Relaxed structures: TiN

One point defect at a time was put into TiN: N vacancy; Ti vacancy; C interstitial. The perfect cell has 36 atoms. Its lattice was held, and the atoms relaxed.

A neutral N vacancy in TiN (P63/mmc), 36-atom cell, relaxed in PBEsol (VASP):
{"group": "R-3m", "cell": {"a": 8.734, "c": 15.204}, "sites": [["N", "3b", 0, 0, 0.5], ["N", "6c", 0, 0, 0.159], ["N", "6c", 0, 0, 0.3317], ["N", "18f", 0, 0.3324, 0], ["N", "18g", 0, 0.3324, 0.5], ["Ti", "18h", 0.1056, 0.5528, 0.5809], ["Ti", "18h", 0.1105, 0.5552, 0.2508], ["Ti", "18h", 0.1105, 0.5552, 0.9153]]}

A neutral Ti vacancy in TiN (P63/mmc), 36-atom cell, relaxed in PBEsol (VASP):
{"group": "R3m", "cell": {"a": 8.734, "c": 15.204}, "sites": [["N", "9b", 0.2176, 0.4351, 0.9423], ["N", "9b", 0.2177, 0.4354, 0.1139], ["N", "9b", 0.2209, 0.4419, 0.4433], ["N", "9b", 0.2211, 0.4421, 0.2787], ["N", "9b", 0.2219, 0.4439, 0.6104], ["N", "9b", 0.222, 0.4439, 0.7776], ["Ti", "3a", 0, 0, 0.0286], ["Ti", "3a", 0, 0, 0.6933], ["Ti", "9b", 0.1089, 0.2178, 0.198], ["Ti", "9b", 0.109, 0.2181, 0.525], ["Ti", "9b", 0.1098, 0.2196, 0.8601], ["Ti", "18c", 0.0071, 0.3358, 0.0282]]}

A neutral C interstitial in TiN (P63/mmc), 36-atom cell, relaxed in PBEsol (VASP):
37
Lattice="0 5.0427 5.0681 -4.3671 2.5213 -5.0681 -4.3671 -2.5213 5.0681" pbc="T T T"
N -4.348 2.512 -2.572
Ti -7.244 0.836 -1.282
Ti -1.44 0.841 -1.308
Ti -4.322 0.855 -1.304
Ti -5.804 3.353 -1.294
Ti -2.867 3.381 -1.298
Ti -4.483 5.918 -1.136
N -4.301 2.562 -0.055
N -7.251 2.486 0.002
N -5.828 5.009 0.027
Ti -5.644 1.639 1.126
Ti -2.882 1.678 1.221
Ti -4.324 4.205 1.266
N -5.774 -0.021 2.496
N -2.883 -0.01 2.515
N -7.953 2.521 2.519
C -6.656 2.521 2.519
N -4.236 2.521 2.519
N -1.545 2.521 2.519
N -5.774 5.062 2.542
N -2.883 5.051 2.523
Ti -4.324 0.836 3.772
Ti -2.882 3.363 3.817
Ti -5.644 3.402 3.912
N -5.828 0.032 5.011
N -7.251 2.556 5.037
N -4.301 2.48 5.093
N -8.716 5.042 5.053
N -5.783 5.042 5.053
N -2.888 5.042 5.053
Ti -4.483 -0.876 6.174
Ti -5.804 1.689 6.332
Ti -2.867 1.66 6.336
Ti -7.244 4.205 6.32
Ti -4.322 4.186 6.342
Ti -1.44 4.2 6.346
N -4.348 2.529 7.61
